Relaxed structures: InGa5Al2N8

In InGa5Al2N8, one Ga atom in 10 (site 1 of 2) was replaced by Si or Sn. All runs used one cell of 32 atoms, in which the atoms and the lattice relaxed.

InGa5Al2N8 (P-42m), relaxed in OFR2 (VASP):
{"group": "P-42m", "cell": {"a": 4.532, "c": 9.045}, "sites": [["Al", "1a", 0, 0, 0], ["Al", "1c", 0, 0, 0.5], ["Ga", "1d", 0.5, 0.5, 0], ["Ga", "4m", 0, 0.5, 0.2433], ["In", "1b", 0.5, 0.5, 0.5], ["N", "4n", 0.2285, 0.2285, 0.3668], ["N", "4n", 0.2465, 0.2465, 0.8811]]}

InGa5Al2N8 (P-42m), relaxed in HSE06 (our DFT code):
{"group": "P-42m", "cell": {"a": 4.527, "c": 9.036}, "sites": [["Al", "1a", 0, 0, 0], ["Al", "1c", 0, 0, 0.5], ["Ga", "1d", 0.5, 0.5, 0], ["Ga", "4m", 0, 0.5, 0.2435], ["In", "1b", 0.5, 0.5, 0.5], ["N", "4n", 0.2292, 0.2292, 0.3673], ["N", "4n", 0.2464, 0.2464, 0.8809]]}

Si substituting for Ga (site 1 of 2) in InGa5Al2N8 (P-42m), 1 in 10, relaxed in r2SCAN (our DFT code):
32
Lattice="-4.5441 4.5239 0 -4.5305 -4.5104 0 -4.5373 0.0068 9.0129" pbc="T T T"
N -3.403 1.096 1.021
N -5.678 3.435 1.021
N -5.645 -1.111 1.082
N -7.967 1.131 1.082
Ga -4.534 -2.252 2.234
Ga -6.806 0.01 2.2
Ga -2.269 0.003 2.195
Ga -4.541 2.265 2.157
N -5.573 -3.509 3.345
N -8.043 -1.033 3.295
N -3.495 -0.995 3.345
N -5.569 1.053 3.295
In -6.806 -2.248 4.511
Al -9.059 -0.018 4.522
Al -4.553 0.038 4.522
In -6.805 2.268 4.511
N -5.567 -1.016 5.712
N -8.045 1.036 5.712
N -8.127 -3.364 5.807
N -10.016 -1.126 5.807
Si -9.071 -2.245 6.819
Ga -11.343 0.017 6.836
Ga -6.806 0.01 6.782
Ga -9.078 2.272 6.815
N -8.038 -1.198 7.853
N -10.193 1.122 7.943
N -5.574 1.219 7.853
N -7.963 3.423 7.943
Al -9.055 -4.484 9.001
Ga -11.329 -2.222 9.006
Al -9.088 -0.006 9.001
Ga -11.357 2.256 9.006

Si substituting for Ga (site 1 of 2) in InGa5Al2N8 (P-42m), 1 in 10, relaxed in PBEsol (our DFT code):
32
Lattice="-4.54 4.5233 0 -4.5275 -4.5108 0 -4.5337 0.0062 9.0206" pbc="T T T"
N -3.399 1.097 1.024
N -5.675 3.433 1.024
N -5.641 -1.113 1.085
N -7.96 1.131 1.085
Ga -4.531 -2.252 2.238
Ga -6.801 0.009 2.202
Ga -2.267 0.003 2.198
Ga -4.537 2.265 2.157
N -5.573 -3.506 3.348
N -8.037 -1.034 3.296
N -3.488 -0.999 3.348
N -5.564 1.053 3.296
In -6.804 -2.246 4.514
Al -9.054 -0.018 4.525
Al -4.548 0.037 4.525
In -6.797 2.265 4.514
N -5.565 -1.02 5.717
N -8.036 1.039 5.717
N -8.115 -3.368 5.812
N -10.013 -1.125 5.812
Si -9.064 -2.246 6.823
Ga -11.334 0.016 6.842
Ga -6.801 0.009 6.789
Ga -9.071 2.271 6.821
N -8.029 -1.198 7.859
N -10.186 1.122 7.948
N -5.572 1.216 7.859
N -7.955 3.42 7.948
Al -9.049 -4.485 9.009
Ga -11.32 -2.224 9.014
Al -9.08 -0.007 9.009
Ga -11.349 2.255 9.014

Si substituting for Ga (site 1 of 2) in InGa5Al2N8 (P-42m), 1 in 10, relaxed in r2SCAN+rVV10 (our DFT code):
32
Lattice="-4.5354 4.5154 0 -4.5216 -4.5016 0 -4.5285 0.0069 8.9952" pbc="T T T"
N -3.396 1.094 1.019
N -5.668 3.428 1.019
N -5.634 -1.109 1.08
N -7.952 1.129 1.08
Ga -4.525 -2.247 2.23
Ga -6.793 0.01 2.196
Ga -2.264 0.003 2.191
Ga -4.532 2.261 2.152
N -5.562 -3.502 3.338
N -8.028 -1.03 3.287
N -3.488 -0.992 3.338
N -5.557 1.051 3.287
In -6.793 -2.243 4.502
Al -9.042 -0.018 4.513
Al -4.544 0.038 4.513
In -6.793 2.264 4.502
N -5.556 -1.014 5.702
N -8.03 1.034 5.702
N -8.11 -3.358 5.796
N -9.997 -1.123 5.796
Si -9.054 -2.24 6.805
Ga -11.321 0.017 6.82
Ga -6.793 0.01 6.771
Ga -9.06 2.268 6.802
N -8.022 -1.195 7.839
N -5.564 1.216 7.839
N -10.174 1.12 7.927
N -7.947 3.416 7.927
Al -9.037 -4.475 8.983
Ga -11.307 -2.218 8.988
Al -9.07 -0.006 8.983
Ga -11.335 2.252 8.988

Si substituting for Ga (site 1 of 2) in InGa5Al2N8 (P-42m), 1 in 10, relaxed in OFR2 (VASP):
32
Lattice="-4.5451 4.527 0 -4.5319 -4.5139 0 -4.5385 0.0066 9.0247" pbc="T T T"
N -3.403 1.1 1.025
N -5.681 3.434 1.025
N -5.646 -1.111 1.084
N -7.97 1.131 1.084
Ga -4.535 -2.254 2.235
Ga -6.808 0.01 2.201
Ga -2.269 0.003 2.197
Ga -4.542 2.267 2.162
N -5.577 -3.509 3.346
N -8.047 -1.032 3.297
N -3.494 -0.998 3.346
N -5.569 1.051 3.297
In -6.81 -2.248 4.515
Al -9.064 -0.015 4.527
Al -4.552 0.035 4.527
In -6.806 2.267 4.515
N -5.569 -1.019 5.721
N -8.047 1.039 5.721
N -8.124 -3.372 5.812
N -10.024 -1.122 5.812
Si -9.074 -2.247 6.827
Ga -11.346 0.016 6.845
Ga -6.808 0.01 6.792
Ga -9.08 2.273 6.825
N -8.037 -1.195 7.866
N -5.579 1.215 7.866
N -10.197 1.124 7.952
N -7.964 3.423 7.952
Al -9.059 -4.491 9.014
Ga -11.331 -2.224 9.019
Al -9.088 -0.004 9.014
Ga -11.361 2.257 9.019

Si substituting for Ga (site 1 of 2) in InGa5Al2N8 (P-42m), 1 in 10, relaxed in HSE06 (our DFT code):
32
Lattice="-4.539 4.5198 0 -4.5259 -4.5067 0 -4.5324 0.0066 9.0088" pbc="T T T"
N -3.399 1.095 1.021
N -5.673 3.431 1.021
N -5.639 -1.111 1.082
N -7.958 1.13 1.082
Ga -4.529 -2.25 2.234
Ga -6.799 0.01 2.2
Ga -2.266 0.003 2.196
Ga -4.536 2.263 2.156
N -5.573 -3.501 3.347
N -8.032 -1.035 3.296
N -3.486 -0.999 3.347
N -5.565 1.054 3.296
In -6.801 -2.245 4.511
Al -9.05 -0.017 4.519
Al -4.548 0.037 4.519
In -6.796 2.264 4.511
N -5.564 -1.019 5.707
N -8.033 1.039 5.707
N -8.114 -3.36 5.803
N -10.009 -1.128 5.803
Si -9.062 -2.244 6.814
Ga -11.331 0.016 6.834
Ga -6.799 0.01 6.776
Ga -9.068 2.27 6.811
N -8.029 -1.198 7.847
N -5.568 1.217 7.847
N -10.183 1.121 7.938
N -7.954 3.419 7.938
Al -9.045 -4.48 8.996
Ga -11.316 -2.221 9.001
Al -9.078 -0.007 8.996
Ga -11.346 2.254 9.001

Sn substituting for Ga (site 1 of 2) in InGa5Al2N8 (P-42m), 1 in 10, relaxed in r2SCAN (our DFT code):
32
Lattice="-4.5785 4.5796 0 -4.5713 -4.5724 0 -4.5749 0.0036 9.1138" pbc="T T T"
Al -4.58 0.039 0.042
Ga -6.831 2.286 0.04
Ga -2.323 2.297 0.04
Al -4.573 4.544 0.042
N -5.707 -1.115 1.072
N -8.018 1.126 1.072
N -3.459 1.144 1.116
N -5.694 3.44 1.116
Ga -4.573 -2.284 2.183
Ga -6.862 0.005 2.219
Ga -2.287 0.002 2.22
Ga -4.577 2.292 2.256
N -5.605 -3.514 3.307
N -3.541 -1.055 3.307
N -8.098 -1.031 3.351
N -5.627 1.042 3.351
In -6.826 -2.276 4.523
Al -9.145 0.042 4.516
Al -4.58 -0.031 4.516
In -6.899 2.287 4.523
N -8.039 -3.598 5.695
N -10.257 -0.963 5.695
N -5.611 -1.038 5.77
N -8.113 1.048 5.77
Sn -9.148 -2.281 6.875
Ga -11.437 0.009 6.914
Ga -6.862 0.005 6.876
Ga -9.152 2.295 6.891
N -10.272 1.138 8.039
N -8.031 3.452 8.039
N -7.972 -1.064 8.109
N -5.753 1.075 8.109

Sn substituting for Ga (site 1 of 2) in InGa5Al2N8 (P-42m), 1 in 10, relaxed in PBEsol (our DFT code):
32
Lattice="-4.5772 4.5769 0 -4.5704 -4.5701 0 -4.5738 0.0034 9.1177" pbc="T T T"
Al -4.58 0.039 0.042
Ga -6.829 2.284 0.039
Ga -2.322 2.297 0.039
Al -4.571 4.541 0.042
N -5.706 -1.116 1.074
N -8.015 1.126 1.074
N -3.457 1.144 1.118
N -5.694 3.437 1.118
Ga -4.572 -2.283 2.184
Ga -6.861 0.005 2.22
Ga -2.287 0.002 2.222
Ga -4.576 2.29 2.258
N -5.606 -3.511 3.308
N -3.539 -1.056 3.308
N -8.094 -1.033 3.352
N -5.628 1.043 3.352
In -6.824 -2.274 4.524
Al -9.142 0.041 4.519
Al -4.579 -0.031 4.519
In -6.898 2.284 4.524
N -8.035 -3.593 5.698
N -10.257 -0.966 5.698
N -5.611 -1.039 5.774
N -8.11 1.049 5.774
Sn -9.146 -2.28 6.879
Ga -11.435 0.009 6.919
Ga -6.861 0.005 6.877
Ga -9.149 2.294 6.894
N -10.271 1.138 8.04
N -8.028 3.449 8.04
N -7.968 -1.064 8.111
N -5.754 1.075 8.111

Sn substituting for Ga (site 1 of 2) in InGa5Al2N8 (P-42m), 1 in 10, relaxed in r2SCAN+rVV10 (our DFT code):
32
Lattice="-4.5694 4.5705 0 -4.5621 -4.5632 0 -4.5657 0.0037 9.095" pbc="T T T"
Al -4.571 0.04 0.042
Ga -6.817 2.281 0.039
Ga -2.318 2.293 0.039
Al -4.564 4.534 0.042
N -5.695 -1.113 1.07
N -8.002 1.124 1.07
N -3.452 1.142 1.115
N -5.683 3.433 1.115
Ga -4.564 -2.28 2.177
Ga -6.849 0.006 2.214
Ga -2.283 0.002 2.215
Ga -4.568 2.287 2.252
N -5.593 -3.507 3.299
N -3.535 -1.053 3.299
N -8.082 -1.029 3.344
N -5.616 1.04 3.344
In -6.812 -2.272 4.513
Al -9.127 0.042 4.507
Al -4.571 -0.031 4.507
In -6.885 2.283 4.513
N -8.023 -3.592 5.683
N -10.237 -0.96 5.683
N -5.6 -1.035 5.759
N -8.097 1.046 5.759
Sn -9.13 -2.276 6.86
Ga -11.414 0.009 6.901
Ga -6.849 0.006 6.862
Ga -9.133 2.291 6.877
N -10.252 1.137 8.022
N -8.015 3.445 8.022
N -7.956 -1.062 8.093
N -5.741 1.073 8.093

Sn substituting for Ga (site 1 of 2) in InGa5Al2N8 (P-42m), 1 in 10, relaxed in OFR2 (VASP):
32
Lattice="-4.5818 4.5815 0 -4.5747 -4.5745 0 -4.5783 0.0035 9.1214" pbc="T T T"
Al -4.582 0.038 0.042
Ga -6.835 2.285 0.039
Ga -2.325 2.3 0.039
Al -4.578 4.547 0.042
N -5.712 -1.116 1.074
N -8.023 1.127 1.074
N -3.46 1.145 1.119
N -5.7 3.44 1.119
Ga -4.577 -2.286 2.184
Ga -6.867 0.005 2.222
Ga -2.289 0.002 2.222
Ga -4.58 2.293 2.258
N -5.61 -3.516 3.308
N -3.543 -1.055 3.308
N -8.104 -1.032 3.353
N -5.631 1.043 3.353
In -6.829 -2.275 4.526
Al -9.154 0.04 4.52
Al -4.581 -0.03 4.52
In -6.906 2.286 4.526
N -8.041 -3.599 5.7
N -10.269 -0.965 5.7
N -5.613 -1.037 5.776
N -8.121 1.047 5.776
Sn -9.155 -2.282 6.882
Ga -11.446 0.009 6.923
Ga -6.867 0.005 6.879
Ga -9.158 2.296 6.896
N -10.279 1.139 8.044
N -8.038 3.453 8.044
N -7.974 -1.065 8.116
N -5.761 1.075 8.116

Sn substituting for Ga (site 1 of 2) in InGa5Al2N8 (P-42m), 1 in 10, relaxed in HSE06 (our DFT code):
32
Lattice="-4.5747 4.5729 0 -4.569 -4.5672 0 -4.5719 0.0028 9.1073" pbc="T T T"
Al -4.577 0.037 0.04
Ga -6.826 2.281 0.038
Ga -2.321 2.295 0.038
Al -4.569 4.539 0.04
N -5.703 -1.116 1.074
N -8.013 1.125 1.074
N -3.455 1.14 1.115
N -5.691 3.435 1.115
Ga -4.57 -2.282 2.186
Ga -6.858 0.004 2.219
Ga -2.286 0.001 2.22
Ga -4.573 2.288 2.254
N -5.606 -3.509 3.31
N -3.535 -1.055 3.31
N -8.089 -1.036 3.35
N -5.626 1.045 3.35
In -6.821 -2.274 4.521
Al -9.139 0.036 4.515
Al -4.577 -0.028 4.515
In -6.895 2.282 4.521
N -8.038 -3.581 5.696
N -10.246 -0.978 5.696
N -5.61 -1.039 5.762
N -8.105 1.048 5.762
Sn -9.142 -2.279 6.874
Ga -11.43 0.007 6.908
Ga -6.858 0.004 6.868
Ga -9.145 2.291 6.885
N -10.266 1.135 8.031
N -8.024 3.446 8.031
N -7.97 -1.069 8.094
N -5.746 1.078 8.094
